Relaxed structures from a DFT study of interstitial P in WSe2 (P63/mmc)

They can include metastable forms and reference structures, such as a clean host or a free molecule. Learned potentials proposed many of the starting structures, and made any amorphous part.

A periodic cell (PSe36W18, charge -3), relaxed in r2SCAN+rVV10:
55
Lattice="9.9001 0 0 4.95 8.5737 0 0 0 13.1509" pbc="T T T"
P 4.946 8.568 -0.001
Se 1.657 0.959 1.742
Se 8.249 0.953 1.742
Se 9.904 3.8 1.737
Se 4.946 6.691 1.723
Se 8.242 6.677 1.738
Se 11.556 6.677 1.745
Se 4.955 0.987 1.752
Se 3.329 3.812 1.759
Se 6.586 3.807 1.764
W 9.9 1.896 3.422
W 11.556 4.743 3.397
W 8.243 4.752 3.399
W 6.582 7.624 3.417
W 9.888 7.649 3.392
W 13.212 7.623 3.419
W 3.304 1.914 3.459
W 6.59 1.919 3.467
W 4.959 4.755 3.473
Se 1.647 0.95 5.09
Se 4.948 0.954 5.1
Se 8.257 0.954 5.088
Se 3.295 3.821 5.097
Se 6.62 3.822 5.103
Se 9.904 3.824 5.065
Se 4.952 6.68 5.094
Se 8.263 6.669 5.052
Se 11.53 6.664 5.05
Se 8.23 4.752 8.042
Se 11.555 4.753 8.046
Se 9.901 7.618 8.044
Se 3.319 1.909 8.094
Se 6.587 1.904 8.092
Se 9.897 1.893 8.054
Se 4.945 4.75 8.08
Se 6.592 7.619 8.056
Se 13.203 7.623 8.052
W 1.64 0.948 9.725
W 8.265 0.945 9.727
W 3.293 3.83 9.747
W 6.608 3.821 9.746
W 9.892 3.822 9.675
W 4.947 6.678 9.723
W 8.259 6.655 9.678
W 11.548 6.661 9.684
W 4.961 0.923 9.751
Se 3.293 1.896 11.399
Se 6.606 1.896 11.406
Se 9.903 1.892 11.41
Se 4.946 4.773 11.407
Se 8.263 4.769 11.382
Se 11.523 4.764 11.386
Se 6.6 7.62 11.403
Se 9.896 7.586 11.392
Se 13.196 7.616 11.409

A periodic cell (PSe36W18, charge -1), relaxed in r2SCAN+rVV10:
55
Lattice="9.9001 0 0 4.95 8.5737 0 0 0 13.1509" pbc="T T T"
Se 1.658 0.941 1.479
Se 4.949 0.932 1.477
Se 8.242 0.94 1.48
Se 3.313 3.812 1.486
Se 6.589 3.811 1.486
Se 9.901 3.809 1.479
Se 4.95 6.649 1.486
Se 8.262 6.665 1.476
Se 11.537 6.664 1.479
W 3.316 1.897 3.128
W 6.576 1.895 3.129
W 9.895 1.892 3.134
W 8.239 4.77 3.128
W 11.555 4.765 3.13
W 6.609 7.588 3.127
W 13.187 7.589 3.13
W 4.949 4.753 3.159
W 9.894 7.608 3.157
Se 1.702 0.912 4.739
Se 8.203 0.915 4.743
Se 9.899 3.861 4.746
Se 4.95 0.947 4.819
Se 3.297 3.8 4.817
Se 6.608 3.797 4.816
Se 4.951 6.668 4.815
Se 8.246 6.657 4.819
Se 11.551 6.658 4.819
Se 9.92 1.906 6.827
Se 3.256 1.889 8.375
Se 6.636 1.885 8.373
Se 8.278 4.741 8.374
Se 11.514 4.74 8.375
Se 4.951 4.769 8.358
Se 9.889 7.617 8.375
Se 6.592 7.665 8.374
Se 13.2 7.668 8.373
P 9.907 1.912 8.884
W 4.949 0.982 10.025
W 3.295 3.811 10.017
W 6.615 3.803 10.019
W 4.949 6.696 10.021
W 8.217 6.655 10.029
W 11.575 6.66 10.024
W 1.724 0.912 10.141
W 8.186 0.919 10.134
W 9.898 3.903 10.137
Se 3.348 1.94 11.727
Se 6.551 1.929 11.726
Se 4.951 4.767 11.654
Se 8.194 4.787 11.729
Se 11.602 4.789 11.724
Se 6.593 7.566 11.732
Se 9.894 7.618 11.655
Se 13.194 7.572 11.726
Se 9.899 1.91 11.762

A periodic cell (PSe36W18, charge +1), relaxed in r2SCAN+rVV10:
55
Lattice="9.9001 0 0 4.95 8.5737 0 0 0 13.1509" pbc="T T T"
Se 1.655 0.945 1.527
Se 8.245 0.942 1.527
Se 3.325 3.793 1.519
Se 6.578 3.79 1.518
Se 9.899 3.818 1.504
Se 4.951 6.654 1.547
Se 8.247 6.69 1.515
Se 11.556 6.686 1.516
Se 4.948 0.94 1.552
W 8.203 4.785 3.141
W 11.588 4.781 3.142
W 3.289 1.897 3.2
W 6.6 1.893 3.199
W 9.895 1.888 3.167
W 4.949 4.741 3.2
W 6.599 7.614 3.195
W 9.897 7.6 3.199
W 13.195 7.61 3.195
Se 9.897 3.888 4.683
Se 8.256 0.944 4.848
Se 1.643 0.947 4.851
Se 4.95 0.94 4.862
Se 3.294 3.808 4.857
Se 6.611 3.805 4.857
Se 4.953 6.658 4.861
Se 8.242 6.661 4.855
Se 11.559 6.657 4.856
Se 9.903 2.754 7.134
Se 3.281 1.868 8.329
Se 6.604 1.859 8.332
Se 4.952 4.757 8.324
Se 8.158 4.835 8.293
Se 11.635 4.839 8.303
Se 6.596 7.599 8.315
Se 9.895 7.615 8.338
Se 13.199 7.614 8.327
P 9.913 1.55 8.839
W 9.902 3.794 9.845
W 4.941 0.961 10.002
W 3.303 3.784 9.968
W 6.61 3.774 9.968
W 4.953 6.676 10.004
W 8.217 6.664 9.994
W 11.575 6.67 9.999
W 1.785 0.825 10.096
W 8.128 0.85 10.095
Se 9.905 1.882 11.641
Se 4.956 4.736 11.623
Se 8.285 4.709 11.586
Se 11.511 4.709 11.587
Se 9.892 7.596 11.647
Se 3.336 1.928 11.706
Se 6.547 1.918 11.706
Se 6.605 7.521 11.732
Se 13.191 7.541 11.724

A periodic cell (PSe36W18, charge +1, atomic moments summing to 1.7 μB), relaxed in r2SCAN+rVV10:
55
Lattice="9.9001 0 0 4.95 8.5737 0 0 0 13.1509" pbc="T T T"
Se 1.655 0.944 1.503
Se 4.948 0.932 1.505
Se 8.243 0.939 1.506
Se 3.317 3.81 1.497
Se 6.592 3.811 1.496
Se 9.902 3.807 1.506
Se 4.954 6.645 1.495
Se 8.254 6.665 1.501
Se 11.542 6.664 1.502
W 11.568 4.761 3.148
W 3.313 1.911 3.152
W 6.574 1.913 3.151
W 9.895 1.889 3.154
W 4.948 4.75 3.177
W 8.227 4.765 3.15
W 6.592 7.587 3.152
W 9.893 7.602 3.178
W 13.205 7.578 3.151
Se 1.7 0.916 4.762
Se 4.948 0.95 4.83
Se 8.196 0.908 4.759
Se 3.303 3.807 4.841
Se 6.601 3.807 4.842
Se 9.902 3.868 4.763
Se 4.953 6.657 4.842
Se 8.242 6.656 4.836
Se 11.557 6.654 4.833
Se 9.863 1.901 6.796
Se 4.949 4.767 8.348
Se 8.263 4.755 8.35
Se 6.601 7.647 8.349
Se 3.273 1.893 8.352
Se 6.618 1.893 8.354
Se 11.531 4.752 8.352
Se 9.892 7.619 8.35
Se 13.198 7.648 8.356
P 9.913 1.91 8.882
W 4.953 0.972 10.01
W 3.291 3.804 10.005
W 6.613 3.807 10.005
W 4.958 6.697 10.007
W 8.231 6.659 10.013
W 11.562 6.666 10.011
W 1.742 0.903 10.105
W 8.176 0.912 10.098
W 9.907 3.922 10.101
Se 4.95 4.769 11.64
Se 3.343 1.931 11.713
Se 6.56 1.925 11.707
Se 9.902 1.911 11.717
Se 8.206 4.784 11.71
Se 11.594 4.79 11.711
Se 6.603 7.571 11.716
Se 9.895 7.621 11.654
Se 13.193 7.579 11.706

A periodic cell (PSe36W18, charge -2, atomic moments summing to 0.7 μB), relaxed in r2SCAN+rVV10:
55
Lattice="9.9001 0 0 4.95 8.5737 0 0 0 13.1509" pbc="T T T"
Se 8.255 0.957 1.736
Se 6.583 3.803 1.748
Se 9.9 3.802 1.733
Se 4.95 6.687 1.73
Se 8.242 6.675 1.73
Se 11.547 6.672 1.734
Se 1.68 0.977 1.762
Se 4.95 0.981 1.751
Se 3.319 3.807 1.752
W 6.59 1.915 3.45
W 9.911 1.899 3.418
W 11.55 4.746 3.393
W 4.953 4.752 3.448
W 8.237 4.753 3.388
W 6.599 7.636 3.411
W 9.885 7.636 3.391
W 13.2 7.625 3.401
W 3.313 1.921 3.464
Se 11.532 6.663 5.046
Se 4.957 0.944 5.094
Se 1.654 0.955 5.093
Se 8.258 0.952 5.073
Se 3.293 3.832 5.093
Se 6.607 3.817 5.085
Se 9.897 3.824 5.058
Se 4.951 6.682 5.069
Se 8.257 6.664 5.05
Se 3.318 1.91 8.098
Se 6.592 1.91 8.094
Se 9.898 1.892 8.076
Se 11.557 4.742 8.051
Se 4.953 4.75 8.087
Se 8.242 4.756 8.06
Se 6.591 7.621 8.071
Se 9.892 7.629 8.05
Se 13.196 7.619 8.051
W 1.649 0.948 9.743
W 8.251 0.937 9.733
W 9.897 3.822 9.697
W 4.938 6.674 9.727
W 8.259 6.658 9.695
W 11.537 6.653 9.68
W 4.964 0.938 9.753
W 3.299 3.828 9.751
W 6.613 3.82 9.756
Se 3.302 1.902 11.41
Se 6.607 1.899 11.414
Se 9.899 1.889 11.412
Se 4.949 4.772 11.411
Se 8.267 4.771 11.396
Se 11.531 4.767 11.393
Se 6.595 7.617 11.408
Se 9.9 7.593 11.393
Se 13.17 7.597 11.383
P 4.948 8.571 13.149

A periodic cell (PSe36W18, atomic moments summing to 0.8 μB), relaxed in r2SCAN+rVV10:
55
Lattice="9.9001 0 0 4.95 8.5737 0 0 0 13.1509" pbc="T T T"
Se 1.662 0.94 1.496
Se 4.953 0.93 1.487
Se 8.244 0.939 1.499
Se 3.311 3.818 1.496
Se 6.587 3.813 1.497
Se 9.902 3.807 1.494
Se 4.944 6.65 1.494
Se 8.265 6.663 1.488
Se 11.54 6.66 1.506
W 3.329 1.912 3.138
W 6.574 1.901 3.142
W 9.894 1.894 3.146
W 8.238 4.768 3.141
W 6.602 7.573 3.139
W 4.945 4.756 3.174
W 11.555 4.753 3.155
W 9.893 7.61 3.173
W 13.196 7.589 3.154
Se 1.718 0.909 4.726
Se 4.953 0.95 4.83
Se 8.197 0.929 4.764
Se 3.303 3.801 4.836
Se 6.604 3.803 4.827
Se 9.885 3.848 4.771
Se 4.953 6.663 4.836
Se 8.248 6.652 4.831
Se 11.552 6.654 4.833
Se 10.057 1.74 6.81
Se 3.274 1.899 8.362
Se 6.621 1.897 8.357
Se 4.943 4.778 8.351
Se 8.262 4.756 8.354
Se 11.518 4.751 8.358
Se 6.596 7.65 8.362
Se 9.885 7.625 8.361
Se 13.19 7.658 8.362
P 9.87 1.94 8.875
W 4.949 0.984 10.016
W 3.288 3.816 10.008
W 6.609 3.812 10.008
W 4.944 6.703 10.013
W 8.222 6.66 10.02
W 11.562 6.666 10.014
W 1.718 0.92 10.105
W 8.173 0.913 10.111
W 9.897 3.924 10.111
Se 4.947 4.774 11.646
Se 3.334 1.936 11.711
Se 6.552 1.932 11.713
Se 9.892 1.918 11.731
Se 8.192 4.792 11.717
Se 11.594 4.792 11.716
Se 6.592 7.584 11.716
Se 9.89 7.625 11.654
Se 13.187 7.578 11.717

A periodic cell (PSe76W38, atomic moments summing to 0.8 μB), relaxed in r2SCAN+rVV10:
115
Lattice="-11.5501 -8.5737 0 -13.2001 5.7158 0 -6.6001 0 -13.1509" pbc="T T T"
Se -16.476 -7.637 -11.524
Se -24.751 -4.77 -11.455
Se -21.477 -4.749 -11.504
Se -18.15 -4.745 -11.527
Se -14.824 -4.743 -11.509
Se -26.359 -1.916 -11.485
Se -23.096 -1.897 -11.454
Se -19.807 -1.872 -11.484
Se -16.495 -1.88 -11.475
Se -9.919 -1.932 -11.469
Se -24.743 0.948 -11.451
Se -21.456 0.948 -11.45
Se -18.152 0.947 -11.451
Se -14.851 0.943 -11.45
Se -11.584 0.934 -11.478
Se -8.267 0.937 -11.517
Se -19.808 3.773 -11.508
Se -16.474 3.777 -11.481
Se -13.199 -1.909 -11.448
W -18.15 -6.668 -9.883
W -14.811 -6.653 -9.868
W -19.817 -3.792 -9.863
W -16.486 -3.802 -9.855
W -9.931 1.911 -9.86
W -18.15 4.718 -9.865
W -26.4 -3.814 -9.804
W -23.102 -3.809 -9.802
W -13.199 -3.817 -9.796
W -24.743 -0.956 -9.79
W -21.449 -0.953 -9.789
W -18.153 -0.959 -9.799
W -14.849 -0.956 -9.787
W -11.549 -0.957 -9.795
W -8.248 -0.98 -9.847
W -23.102 1.897 -9.784
W -19.804 1.901 -9.795
W -16.497 1.894 -9.79
W -13.206 1.898 -9.791
Se -16.437 -7.654 -8.292
Se -18.163 -4.724 -8.253
Se -8.298 0.943 -8.255
Se -21.438 -4.771 -8.17
Se -14.865 -4.777 -8.162
Se -19.796 3.822 -8.156
Se -11.554 -4.768 -8.12
Se -26.408 -1.902 -8.149
Se -23.096 -1.913 -8.124
Se -19.799 -1.927 -8.143
Se -16.501 -1.929 -8.144
Se -13.195 -1.913 -8.125
Se -9.884 -1.901 -8.14
Se -18.154 0.943 -8.128
Se -14.85 0.946 -8.118
Se -21.445 0.95 -8.119
Se -11.54 0.959 -8.143
Se -16.512 3.81 -8.15
Se -13.201 3.812 -8.132
Se -18.012 -6.845 -6.226
Se -11.567 -6.66 -4.81
Se -23.082 -3.811 -4.791
Se -13.232 -3.807 -4.788
Se -9.905 -3.778 -4.808
Se -18.153 -0.954 -4.79
Se -21.441 -0.942 -4.811
Se -14.863 -0.949 -4.81
Se -11.537 -0.929 -4.787
Se -16.51 1.935 -4.809
Se -13.191 1.92 -4.81
Se -19.802 1.954 -4.786
Se -14.872 4.787 -4.783
Se -14.9 -6.667 -4.717
Se -19.767 -3.838 -4.725
Se -16.543 -3.839 -4.726
Se -8.24 -0.886 -4.715
Se -4.962 -0.898 -4.713
Se -9.851 1.908 -4.72
P -6.634 1.938 -4.166
W -23.101 -1.885 -3.15
W -14.855 0.968 -3.156
W -13.196 -7.596 -3.11
W -11.551 -4.752 -3.149
W -21.456 -4.745 -3.082
W -14.857 -4.746 -3.08
W -8.258 -4.748 -3.149
W -19.812 -1.891 -3.117
W -16.493 -1.892 -3.116
W -13.204 -1.885 -3.143
W -9.898 -1.899 -3.108
W -6.604 -1.886 -3.073
W -18.148 0.967 -3.142
W -11.559 0.978 -3.114
W -16.507 3.81 -3.105
W -13.207 3.824 -3.142
W -18.15 -4.646 -2.944
W -8.337 0.911 -2.937
W -4.881 0.921 -2.949
Se -11.531 -6.646 -1.477
Se -23.134 -3.776 -1.47
Se -13.174 -3.779 -1.47
Se -9.91 -3.818 -1.476
Se -6.604 -3.832 -1.468
Se -21.467 -0.923 -1.48
Se -18.152 -0.926 -1.471
Se -14.84 -0.918 -1.479
Se -11.567 -0.941 -1.467
Se -16.495 1.893 -1.472
Se -13.228 1.922 -1.479
Se -14.842 4.77 -1.465
Se -14.778 -6.629 -1.376
Se -19.87 -3.735 -1.375
Se -16.438 -3.733 -1.37
Se -8.272 -1.026 -1.362
Se -4.935 -1.018 -1.369
Se -9.991 1.949 -1.373
Se -6.607 1.923 -1.31

A periodic cell (PSe76W38, charge -1), relaxed in r2SCAN+rVV10:
115
Lattice="-11.5501 -8.5737 0 -13.2001 5.7158 0 -6.6001 0 -13.1509" pbc="T T T"
Se -16.477 -7.637 -11.53
Se -14.821 -4.751 -11.502
Se -21.479 -4.75 -11.499
Se -18.15 -4.742 -11.531
Se -26.36 -1.917 -11.473
Se -19.81 -1.868 -11.478
Se -16.495 -1.871 -11.475
Se -9.928 -1.939 -11.472
Se -11.586 0.934 -11.47
Se -8.268 0.934 -11.527
Se -19.802 3.773 -11.502
Se -16.471 3.78 -11.471
Se -24.75 -4.769 -11.442
Se -23.099 -1.897 -11.441
Se -13.204 -1.91 -11.442
Se -24.745 0.944 -11.443
Se -21.458 0.947 -11.444
Se -14.852 0.948 -11.438
Se -18.149 0.95 -11.445
W -18.15 -6.672 -9.885
W -14.825 -6.67 -9.862
W -19.816 -3.792 -9.864
W -16.486 -3.794 -9.863
W -8.261 -0.982 -9.86
W -9.924 1.903 -9.861
W -18.141 4.735 -9.862
W -26.399 -3.814 -9.792
W -23.1 -3.811 -9.791
W -13.2 -3.817 -9.791
W -24.746 -0.956 -9.778
W -21.451 -0.95 -9.78
W -18.153 -0.956 -9.794
W -14.852 -0.954 -9.78
W -11.552 -0.961 -9.792
W -23.104 1.897 -9.779
W -19.804 1.901 -9.793
W -16.499 1.898 -9.78
W -13.205 1.899 -9.78
Se -16.459 -7.649 -8.266
Se -18.153 -4.718 -8.268
Se -8.289 0.926 -8.263
Se -21.427 -4.78 -8.166
Se -14.874 -4.78 -8.165
Se -19.799 3.833 -8.165
Se -11.557 -4.765 -8.112
Se -26.417 -1.901 -8.138
Se -23.096 -1.914 -8.113
Se -19.798 -1.928 -8.139
Se -16.504 -1.929 -8.139
Se -13.197 -1.914 -8.119
Se -9.885 -1.899 -8.137
Se -18.156 0.946 -8.121
Se -14.851 0.948 -8.108
Se -21.446 0.955 -8.113
Se -11.533 0.956 -8.139
Se -16.516 3.818 -8.139
Se -13.199 3.812 -8.119
Se -18.136 -6.666 -6.189
Se -11.569 -6.665 -4.79
Se -23.071 -3.822 -4.767
Se -13.233 -3.815 -4.766
Se -9.897 -3.78 -4.791
Se -21.434 -0.955 -4.79
Se -18.15 -0.97 -4.762
Se -14.86 -0.959 -4.79
Se -11.526 -0.929 -4.763
Se -16.51 1.931 -4.79
Se -13.182 1.915 -4.79
Se -19.797 1.951 -4.765
Se -14.874 4.787 -4.762
Se -14.924 -6.675 -4.68
Se -19.749 -3.857 -4.681
Se -16.552 -3.857 -4.682
Se -8.225 -0.868 -4.682
Se -4.972 -0.871 -4.682
Se -9.827 1.899 -4.683
P -6.6 1.913 -4.138
W -13.198 -7.597 -3.086
W -11.546 -4.754 -3.131
W -8.254 -4.756 -3.131
W -23.1 -1.891 -3.131
W -19.811 -1.9 -3.086
W -16.486 -1.9 -3.086
W -13.197 -1.889 -3.123
W -9.887 -1.902 -3.087
W -18.146 0.957 -3.122
W -14.85 0.963 -3.139
W -11.553 0.978 -3.088
W -16.512 3.81 -3.086
W -13.206 3.819 -3.123
W -21.451 -4.754 -3.048
W -14.851 -4.751 -3.047
W -6.599 -1.893 -3.047
W -18.15 -4.668 -2.889
W -8.324 0.921 -2.889
W -4.877 0.918 -2.888
Se -11.527 -6.648 -1.46
Se -9.903 -3.823 -1.459
Se -21.469 -0.928 -1.458
Se -14.831 -0.921 -1.459
Se -16.491 1.887 -1.458
Se -13.228 1.919 -1.46
Se -23.136 -3.779 -1.45
Se -13.163 -3.779 -1.448
Se -6.602 -3.842 -1.449
Se -18.147 -0.932 -1.446
Se -11.559 -0.945 -1.448
Se -14.842 4.765 -1.447
Se -14.761 -6.626 -1.337
Se -19.874 -3.738 -1.337
Se -16.428 -3.735 -1.336
Se -8.266 -1.036 -1.335
Se -4.932 -1.04 -1.335
Se -9.994 1.947 -1.337
Se -6.602 1.915 -1.252

A periodic cell (PSe76W38, charge +1), relaxed in r2SCAN+rVV10:
115
Lattice="-11.5501 -8.5737 0 -13.2001 5.7158 0 -6.6001 0 -13.1509" pbc="T T T"
Se -18.153 -4.736 -11.565
Se -16.49 -7.626 -11.51
Se -24.765 -4.756 -11.473
Se -21.499 -4.762 -11.533
Se -14.807 -4.767 -11.531
Se -26.392 -1.909 -11.48
Se -23.114 -1.893 -11.484
Se -13.187 -1.895 -11.477
Se -9.902 -1.905 -11.47
Se -19.82 -1.843 -11.54
Se -16.488 -1.845 -11.536
Se -8.261 0.946 -11.509
Se -24.739 0.957 -11.473
Se -21.459 0.978 -11.477
Se -18.153 0.985 -11.482
Se -14.847 0.978 -11.48
Se -11.562 0.954 -11.48
Se -19.802 3.813 -11.482
Se -16.496 3.819 -11.475
W -18.151 -6.654 -9.883
W -19.849 -3.76 -9.927
W -16.456 -3.762 -9.925
W -18.154 -0.938 -9.852
W -14.851 -6.656 -9.841
W -26.405 -3.803 -9.804
W -23.107 -3.803 -9.826
W -13.197 -3.807 -9.825
W -24.753 -0.945 -9.811
W -21.457 -0.933 -9.832
W -14.848 -0.932 -9.831
W -11.546 -0.944 -9.809
W -8.25 -0.947 -9.823
W -23.102 1.915 -9.802
W -19.805 1.917 -9.811
W -16.499 1.918 -9.811
W -13.201 1.917 -9.809
W -9.901 1.921 -9.843
W -18.151 4.769 -9.825
Se -18.154 -4.644 -8.381
Se -16.51 -7.6 -8.192
Se -21.43 -4.742 -8.192
Se -14.875 -4.743 -8.19
Se -26.415 -1.888 -8.152
Se -23.097 -1.9 -8.157
Se -19.804 -1.902 -8.198
Se -16.501 -1.902 -8.198
Se -13.206 -1.899 -8.157
Se -18.152 0.947 -8.159
Se -11.537 0.97 -8.155
Se -8.243 0.976 -8.192
Se -19.8 3.825 -8.15
Se -11.559 -4.756 -8.144
Se -9.895 -1.891 -8.141
Se -21.45 0.956 -8.145
Se -14.85 0.958 -8.148
Se -16.51 3.821 -8.143
Se -13.196 3.822 -8.143
Se -18.148 -5.847 -5.959
Se -11.558 -6.673 -4.854
Se -23.116 -3.814 -4.856
Se -13.184 -3.812 -4.855
Se -19.894 -3.723 -4.851
Se -16.405 -3.724 -4.852
Se -21.465 -0.923 -4.863
Se -18.149 -0.934 -4.857
Se -14.827 -0.929 -4.864
Se -14.87 -6.702 -4.811
Se -9.901 -3.806 -4.844
Se -8.256 -0.975 -4.79
Se -4.94 -0.977 -4.789
Se -11.536 -0.948 -4.828
Se -19.798 1.925 -4.818
Se -16.498 1.91 -4.842
Se -13.195 1.908 -4.847
Se -9.88 1.875 -4.81
Se -14.861 4.761 -4.826
P -6.599 1.538 -4.257
W -18.149 -4.778 -3.304
W -13.19 -7.615 -3.163
W -21.469 -4.77 -3.185
W -14.829 -4.771 -3.186
W -11.546 -4.77 -3.185
W -8.259 -4.764 -3.175
W -23.098 -1.899 -3.194
W -19.82 -1.867 -3.186
W -16.476 -1.867 -3.187
W -13.2 -1.901 -3.187
W -18.14 0.948 -3.174
W -14.847 0.953 -3.183
W -11.561 0.966 -3.16
W -13.202 3.809 -3.179
W -9.902 -1.931 -3.147
W -6.599 -1.915 -3.116
W -16.496 3.783 -3.144
W -8.394 0.842 -3.018
W -4.805 0.84 -3.018
Se -19.775 -3.822 -1.579
Se -16.524 -3.822 -1.581
Se -11.529 -6.669 -1.517
Se -23.103 -3.797 -1.524
Se -13.194 -3.802 -1.524
Se -9.914 -3.838 -1.502
Se -6.597 -3.849 -1.499
Se -21.46 -0.953 -1.514
Se -18.147 -0.961 -1.516
Se -11.568 -0.952 -1.508
Se -14.839 -0.949 -1.514
Se -16.488 1.874 -1.498
Se -13.218 1.912 -1.508
Se -6.6 1.902 -1.476
Se -14.832 4.761 -1.502
Se -14.769 -6.625 -1.439
Se -4.924 -1.051 -1.404
Se -8.273 -1.049 -1.407
Se -9.979 1.952 -1.437

A periodic cell (PSe36W18, charge +1), relaxed in HSE06:
55
Lattice="9.9001 0 0 4.95 8.5737 0 0 0 13.1509" pbc="T T T"
Se 1.654 0.946 1.541
Se 8.246 0.942 1.542
Se 3.325 3.792 1.532
Se 6.578 3.789 1.531
Se 9.899 3.817 1.518
Se 8.246 6.69 1.527
Se 11.557 6.686 1.528
Se 4.948 0.94 1.565
Se 4.952 6.654 1.561
W 8.205 4.783 3.141
W 11.584 4.779 3.143
W 3.288 1.895 3.2
W 6.598 1.892 3.2
W 9.894 1.891 3.172
W 4.947 4.74 3.2
W 6.598 7.615 3.196
W 9.896 7.598 3.197
W 13.194 7.611 3.196
Se 9.897 3.89 4.684
Se 1.643 0.949 4.843
Se 4.95 0.94 4.847
Se 8.256 0.945 4.84
Se 3.294 3.808 4.842
Se 6.611 3.805 4.842
Se 4.953 6.657 4.846
Se 8.242 6.66 4.84
Se 11.559 6.655 4.84
Se 9.902 2.757 7.15
Se 3.28 1.867 8.344
Se 6.604 1.858 8.346
Se 4.952 4.759 8.337
Se 8.156 4.835 8.302
Se 11.638 4.839 8.31
Se 6.597 7.6 8.332
Se 13.198 7.615 8.343
Se 9.895 7.615 8.351
P 9.912 1.545 8.834
W 9.904 3.791 9.835
W 4.942 0.961 10.002
W 3.305 3.787 9.967
W 6.61 3.778 9.968
W 4.955 6.677 10.005
W 8.22 6.662 9.993
W 11.575 6.667 9.998
W 1.782 0.827 10.097
W 8.131 0.852 10.097
Se 9.906 1.885 11.623
Se 4.956 4.736 11.611
Se 8.286 4.707 11.573
Se 11.511 4.708 11.573
Se 9.892 7.595 11.632
Se 3.338 1.93 11.691
Se 6.545 1.921 11.692
Se 6.606 7.52 11.719
Se 13.19 7.538 11.711

A periodic cell (PSe36W18, net moment 1 μB), relaxed in HSE06:
55
Lattice="9.9001 0 0 4.95 8.5737 0 0 0 13.1509" pbc="T T T"
Se 1.661 0.941 1.505
Se 4.954 0.93 1.496
Se 8.244 0.939 1.508
Se 3.311 3.819 1.506
Se 6.586 3.813 1.507
Se 9.902 3.805 1.504
Se 4.943 6.651 1.505
Se 8.264 6.661 1.497
Se 11.541 6.659 1.516
W 3.326 1.909 3.133
W 6.574 1.899 3.138
W 9.893 1.892 3.147
W 8.238 4.764 3.138
W 6.602 7.575 3.135
W 4.944 4.757 3.17
W 11.552 4.751 3.151
W 9.891 7.609 3.167
W 13.194 7.59 3.151
Se 1.717 0.91 4.716
Se 8.199 0.931 4.756
Se 4.953 0.95 4.81
Se 3.302 3.8 4.816
Se 6.604 3.803 4.808
Se 9.886 3.845 4.761
Se 4.954 6.665 4.816
Se 8.248 6.651 4.811
Se 11.551 6.654 4.814
Se 10.057 1.724 6.811
Se 3.274 1.901 8.377
Se 6.622 1.897 8.376
Se 4.945 4.779 8.371
Se 8.263 4.756 8.374
Se 11.517 4.75 8.377
Se 9.885 7.625 8.381
Se 6.595 7.65 8.378
Se 13.189 7.66 8.381
P 9.869 1.942 8.87
W 4.95 0.985 10.019
W 3.291 3.818 10.013
W 6.612 3.813 10.014
W 4.945 6.704 10.018
W 8.222 6.662 10.023
W 11.564 6.666 10.019
W 1.716 0.923 10.105
W 8.175 0.917 10.116
W 9.896 3.922 10.117
Se 4.947 4.775 11.637
Se 9.89 7.626 11.643
Se 3.334 1.937 11.699
Se 6.549 1.934 11.704
Se 9.893 1.918 11.717
Se 8.191 4.795 11.709
Se 11.595 4.793 11.706
Se 6.592 7.585 11.705
Se 13.187 7.577 11.708

A periodic cell (PSe36W18, charge -1), relaxed in HSE06:
55
Lattice="9.9001 0 0 4.95 8.5737 0 0 0 13.1509" pbc="T T T"
Se 1.657 0.942 1.488
Se 4.949 0.932 1.486
Se 8.243 0.94 1.488
Se 3.314 3.813 1.495
Se 6.588 3.81 1.494
Se 9.901 3.808 1.487
Se 4.949 6.648 1.494
Se 8.262 6.665 1.484
Se 11.537 6.664 1.488
W 3.313 1.896 3.123
W 6.577 1.893 3.123
W 9.894 1.89 3.132
W 8.239 4.768 3.122
W 11.553 4.763 3.124
W 6.607 7.59 3.121
W 9.892 7.607 3.149
W 13.186 7.59 3.124
W 4.948 4.753 3.153
Se 1.7 0.913 4.726
Se 8.204 0.916 4.731
Se 9.899 3.859 4.732
Se 4.95 0.948 4.796
Se 3.297 3.8 4.795
Se 6.609 3.797 4.793
Se 4.951 6.669 4.793
Se 8.246 6.656 4.796
Se 11.552 6.658 4.796
Se 9.924 1.907 6.821
Se 3.253 1.888 8.396
Se 6.639 1.884 8.395
Se 8.28 4.739 8.396
Se 11.511 4.738 8.397
Se 4.951 4.769 8.382
Se 9.888 7.616 8.398
Se 6.591 7.668 8.396
Se 13.2 7.67 8.394
P 9.907 1.913 8.873
W 4.951 0.983 10.031
W 3.295 3.811 10.024
W 6.617 3.803 10.027
W 4.949 6.698 10.028
W 8.216 6.655 10.036
W 11.576 6.661 10.031
W 1.722 0.916 10.15
W 8.191 0.922 10.142
W 9.899 3.899 10.146
Se 4.951 4.768 11.645
Se 9.893 7.618 11.646
Se 3.35 1.941 11.719
Se 6.549 1.93 11.718
Se 9.899 1.909 11.75
Se 8.192 4.788 11.721
Se 11.604 4.79 11.717
Se 6.593 7.564 11.724
Se 13.194 7.57 11.718
